Relaxed structures: C10H6B2F4N4

Hydrostatic pressure was applied to C10H6B2F4N4. The atoms and the lattice relaxed at each pressure.

C10H6B2F4N4 (C2/m), relaxed in r2SCAN+D3(BJ):
{"group": "C2/m", "cell": {"a": 10.827, "b": 9.45, "c": 5.362, "beta": 102.49}, "sites": [["B", "4h", 0, 0.1689, 0.5], ["C", "4i", 0.1394, 0.5, 0.2033], ["C", "4i", 0.205, 0, 0.1071], ["C", "4i", 0.2111, 0.5, 0.06], ["C", "8j", 0.1534, 0.1172, 0.2072], ["F", "8j", 0.0815, 0.2528, 0.6719], ["H", "4i", 0.0738, 0.5, 0.3249], ["H", "8j", 0.1665, 0.2286, 0.1796], ["N", "8j", 0.077, 0.0718, 0.3546]]}

C10H6B2F4N4 (C2/m), relaxed in rVV10:
{"group": "C2/m", "cell": {"a": 10.875, "b": 9.414, "c": 5.363, "beta": 102.68}, "sites": [["B", "4h", 0, 0.1706, 0.5], ["C", "4i", 0.1376, 0.5, 0.2044], ["C", "4i", 0.2061, 0, 0.1063], ["C", "4i", 0.2098, 0.5, 0.0611], ["C", "8j", 0.1546, 0.1183, 0.2065], ["F", "8j", 0.0821, 0.2563, 0.675], ["H", "4i", 0.0713, 0.5, 0.3252], ["H", "8j", 0.168, 0.2309, 0.179], ["N", "8j", 0.0775, 0.0729, 0.3545]]}

C10H6B2F4N4 (C2/m), relaxed in r2SCAN+rVV10:
{"group": "C2/m", "cell": {"a": 10.776, "b": 9.405, "c": 5.334, "beta": 103.02}, "sites": [["B", "4h", 0, 0.1697, 0.5], ["C", "4i", 0.1397, 0.5, 0.2061], ["C", "4i", 0.2047, 0, 0.1057], ["C", "4i", 0.2115, 0.5, 0.0622], ["C", "8j", 0.1532, 0.1177, 0.2063], ["F", "8j", 0.0825, 0.2542, 0.6735], ["H", "4i", 0.074, 0.5, 0.3281], ["H", "8j", 0.1664, 0.2298, 0.1789], ["N", "8j", 0.0768, 0.0721, 0.3542]]}

C10H6B2F4N4 (C2/m), relaxed in HSE06+D3(BJ):
{"group": "C2/m", "cell": {"a": 10.93, "b": 9.507, "c": 5.421, "beta": 101.43}, "sites": [["B", "4h", 0, 0.167, 0.5], ["C", "4i", 0.1395, 0.5, 0.1973], ["C", "4i", 0.2043, 0, 0.11], ["C", "4i", 0.2115, 0.5, 0.0564], ["C", "8j", 0.153, 0.116, 0.2095], ["F", "8j", 0.0796, 0.2499, 0.6678], ["H", "4i", 0.0736, 0.5, 0.3178], ["H", "8j", 0.1669, 0.2268, 0.1835], ["N", "8j", 0.0768, 0.0707, 0.3551]]}

C10H6B2F4N4 (C2/m), at 2 GPa, relaxed in r2SCAN+D3(BJ):
{"group": "C2/m", "cell": {"a": 10.627, "b": 9.147, "c": 5.144, "beta": 104.02}, "sites": [["B", "4h", 0, 0.174, 0.5], ["C", "4i", 0.134, 0.5, 0.2162], ["C", "4i", 0.2063, 0.5, 0.0688], ["C", "4i", 0.2091, 0, 0.1031], ["C", "8j", 0.1567, 0.1209, 0.2051], ["F", "8j", 0.0833, 0.2615, 0.6828], ["H", "4i", 0.0675, 0.5, 0.3406], ["H", "8j", 0.17, 0.236, 0.1781], ["N", "8j", 0.0785, 0.0741, 0.354]]}

C10H6B2F4N4 (C2/m), at 2 GPa, relaxed in rVV10:
{"group": "C2/m", "cell": {"a": 10.693, "b": 9.151, "c": 5.158, "beta": 103.99}, "sites": [["B", "4h", 0, 0.1749, 0.5], ["C", "4i", 0.1326, 0.5, 0.217], ["C", "4i", 0.2053, 0.5, 0.0697], ["C", "4i", 0.21, 0, 0.1024], ["C", "8j", 0.1577, 0.1216, 0.2043], ["F", "8j", 0.0835, 0.264, 0.6852], ["H", "4i", 0.0657, 0.5, 0.341], ["H", "8j", 0.171, 0.2373, 0.1772], ["N", "8j", 0.079, 0.0749, 0.354]]}

C10H6B2F4N4 (C2/m), at 2 GPa, relaxed in r2SCAN+rVV10:
{"group": "C2/m", "cell": {"a": 10.605, "b": 9.129, "c": 5.124, "beta": 104.27}, "sites": [["B", "4h", 0, 0.1744, 0.5], ["C", "4i", 0.1338, 0.5, 0.218], ["C", "4i", 0.2063, 0.5, 0.0703], ["C", "4i", 0.2091, 0, 0.1021], ["C", "8j", 0.1567, 0.1211, 0.2044], ["F", "8j", 0.0838, 0.2622, 0.6838], ["H", "4i", 0.0672, 0.5, 0.3428], ["H", "8j", 0.1699, 0.2366, 0.1776], ["N", "8j", 0.0784, 0.0742, 0.3535]]}

C10H6B2F4N4 (C2/m), at 2 GPa, relaxed in HSE06+D3(BJ):
{"group": "C2/m", "cell": {"a": 10.668, "b": 9.149, "c": 5.19, "beta": 103.37}, "sites": [["B", "4h", 0, 0.1731, 0.5], ["C", "4i", 0.1347, 0.5, 0.2124], ["C", "4i", 0.2068, 0.5, 0.066], ["C", "4i", 0.2083, 0, 0.1052], ["C", "8j", 0.1562, 0.1205, 0.2066], ["F", "8j", 0.082, 0.26, 0.6799], ["H", "4i", 0.0682, 0.5, 0.3363], ["H", "8j", 0.1694, 0.2355, 0.1792], ["N", "8j", 0.0785, 0.0735, 0.3548]]}

C10H6B2F4N4 (C2/m), at 4 GPa, relaxed in r2SCAN+D3(BJ):
{"group": "C2/m", "cell": {"a": 10.515, "b": 8.982, "c": 5.018, "beta": 104.84}, "sites": [["B", "4h", 0, 0.1767, 0.5], ["C", "4i", 0.1309, 0.5, 0.224], ["C", "4i", 0.2036, 0.5, 0.0741], ["C", "4i", 0.2114, 0, 0.1006], ["C", "8j", 0.1587, 0.123, 0.204], ["F", "8j", 0.0842, 0.2664, 0.6892], ["H", "4i", 0.0639, 0.5, 0.3501], ["H", "8j", 0.172, 0.2402, 0.1779], ["N", "8j", 0.0793, 0.0754, 0.3537]]}

C10H6B2F4N4 (C2/m), at 4 GPa, relaxed in rVV10:
{"group": "C2/m", "cell": {"a": 10.585, "b": 9.003, "c": 5.035, "beta": 104.81}, "sites": [["B", "4h", 0, 0.1773, 0.5], ["C", "4i", 0.1296, 0.5, 0.2244], ["C", "4i", 0.2029, 0.5, 0.0749], ["C", "4i", 0.2122, 0, 0.1], ["C", "8j", 0.1595, 0.1234, 0.2035], ["F", "8j", 0.0843, 0.2684, 0.6914], ["H", "4i", 0.0623, 0.5, 0.3499], ["H", "8j", 0.1728, 0.241, 0.1771], ["N", "8j", 0.0798, 0.0761, 0.3539]]}

C10H6B2F4N4 (C2/m), at 4 GPa, relaxed in r2SCAN+rVV10:
{"group": "C2/m", "cell": {"a": 10.504, "b": 8.973, "c": 5.001, "beta": 105.06}, "sites": [["B", "4h", 0, 0.1769, 0.5], ["C", "4i", 0.1306, 0.5, 0.225], ["C", "4i", 0.2035, 0.5, 0.0749], ["C", "4i", 0.2115, 0, 0.1002], ["C", "8j", 0.1587, 0.1231, 0.2038], ["F", "8j", 0.0846, 0.2669, 0.6901], ["H", "4i", 0.0635, 0.5, 0.3513], ["H", "8j", 0.172, 0.2405, 0.178], ["N", "8j", 0.0793, 0.0754, 0.3535]]}

C10H6B2F4N4 (C2/m), at 4 GPa, relaxed in HSE06+D3(BJ):
{"group": "C2/m", "cell": {"a": 10.544, "b": 8.974, "c": 5.049, "beta": 104.41}, "sites": [["B", "4h", 0, 0.176, 0.5], ["C", "4i", 0.1316, 0.5, 0.2205], ["C", "4i", 0.2041, 0.5, 0.0717], ["C", "4i", 0.2108, 0, 0.1028], ["C", "8j", 0.1582, 0.1227, 0.2055], ["F", "8j", 0.0831, 0.2652, 0.6871], ["H", "4i", 0.0648, 0.5, 0.3466], ["H", "8j", 0.1714, 0.24, 0.1788], ["N", "8j", 0.0794, 0.0749, 0.3546]]}

C10H6B2F4N4 (C2/m), at 6 GPa, relaxed in r2SCAN+D3(BJ):
{"group": "C2/m", "cell": {"a": 10.443, "b": 8.867, "c": 4.923, "beta": 105.47}, "sites": [["B", "4h", 0, 0.1786, 0.5], ["C", "4i", 0.1287, 0.5, 0.2292], ["C", "4i", 0.2018, 0.5, 0.0776], ["C", "4i", 0.2131, 0, 0.0993], ["C", "8j", 0.1601, 0.1245, 0.2039], ["F", "8j", 0.0847, 0.2699, 0.6942], ["H", "4i", 0.0614, 0.5, 0.3563], ["H", "8j", 0.1736, 0.2431, 0.1789], ["N", "8j", 0.0799, 0.0763, 0.3538]]}

C10H6B2F4N4 (C2/m), at 6 GPa, relaxed in rVV10:
{"group": "C2/m", "cell": {"a": 10.511, "b": 8.896, "c": 4.944, "beta": 105.42}, "sites": [["B", "4h", 0, 0.179, 0.5], ["C", "4i", 0.1276, 0.5, 0.2296], ["C", "4i", 0.2012, 0.5, 0.0786], ["C", "4i", 0.2137, 0, 0.0986], ["C", "8j", 0.1609, 0.1248, 0.2033], ["F", "8j", 0.0848, 0.2716, 0.6962], ["H", "4i", 0.0599, 0.5, 0.3561], ["H", "8j", 0.1744, 0.2437, 0.1782], ["N", "8j", 0.0804, 0.0769, 0.3541]]}

C10H6B2F4N4 (C2/m), at 6 GPa, relaxed in r2SCAN+rVV10:
{"group": "C2/m", "cell": {"a": 10.433, "b": 8.86, "c": 4.91, "beta": 105.64}, "sites": [["B", "4h", 0, 0.1788, 0.5], ["C", "4i", 0.1283, 0.5, 0.2299], ["C", "4i", 0.2017, 0.5, 0.0784], ["C", "4i", 0.2132, 0, 0.0988], ["C", "8j", 0.1602, 0.1245, 0.2037], ["F", "8j", 0.085, 0.2702, 0.6949], ["H", "4i", 0.0609, 0.5, 0.3572], ["H", "8j", 0.1737, 0.2434, 0.179], ["N", "8j", 0.0799, 0.0763, 0.3536]]}

C10H6B2F4N4 (C2/m), at 6 GPa, relaxed in HSE06+D3(BJ):
{"group": "C2/m", "cell": {"a": 10.459, "b": 8.853, "c": 4.95, "beta": 105.18}, "sites": [["B", "4h", 0, 0.178, 0.5], ["C", "4i", 0.1294, 0.5, 0.226], ["C", "4i", 0.2023, 0.5, 0.0754], ["C", "4i", 0.2124, 0, 0.1014], ["C", "8j", 0.1596, 0.1243, 0.2052], ["F", "8j", 0.0839, 0.2688, 0.6925], ["H", "4i", 0.0624, 0.5, 0.3533], ["H", "8j", 0.1729, 0.2431, 0.1794], ["N", "8j", 0.08, 0.0758, 0.3547]]}
